PdNiAuZn (F-43m)

The starting structure is that of PdAuCu2 (Fm-3m), with Cu replaced by equal parts of Ni and Zn in one ordered arrangement.

Method
We optimised the atoms and lattice with plane-wave PBEsol in VASP, keeping the symmetry. For comparison we relaxed it with the machine-learned potential PET-OMat-S.

Computing times, on virtual CPUs of a shared server
Method | k-points | One run
PBEsol (VASP) | 11×11×11 | 69 s on 1 CPU
r2SCAN (VASP) | 11×11×11 | 4.1 min on 2 CPUs
PET-OMat-S | n/a | under 1 s on 1 CPU
One run is the wall time to compute the 4-atom cell from scratch, at fixed geometry with those k-points, plus any analysis of its bands, orbitals and charges, which differs between methods.

A machine-learned potential finds that this structure, once disturbed, distorts and gains at least 19 meV per atom. The density of states is a broadened average over interpolated bands, and can be 20% or more from the value at the Fermi level itself. The orbitals' densities at the program's own Fermi level add up to more than the PBEsol density of states. Two such values in three are over 10% too low, and some by half. The properties listed below are for a state with no moment on Ni. The Fermi velocity is from interpolated bands, which at times puts it 10 to 20% too low.

Structure
data_PdNiAuZn
_symmetry_space_group_name_H-M 'F-43m'
_symmetry_Int_Tables_number 216
_cell_length_a 6.031
_cell_length_b 6.031
_cell_length_c 6.031
_cell_angle_alpha 90
_cell_angle_beta 90
_cell_angle_gamma 90
loop_
_atom_site_label
_atom_site_fract_x
_atom_site_fract_y
_atom_site_fract_z
Ni1 0.25 0.25 0.75
Zn1 0.25 0.25 0.25
Pd1 0 0 0.5
Au1 0 0 0

Stability
At 0 K, PET-OMat-S finds it unstable against strain.

Properties
Property | Method and value
Formation energy (eV/atom) | PBEsol gives −0.199, PET-OMat-S gives −0.205
Volume per atom (Å³) | PBEsol gives 13.71, PET-OMat-S gives 14.36
Density of states at E_F (states/eV per atom) | PBEsol gives 0.56
Mean Fermi velocity (10⁵ m/s) | PBEsol gives 5.0

It has no band gap in PBEsol.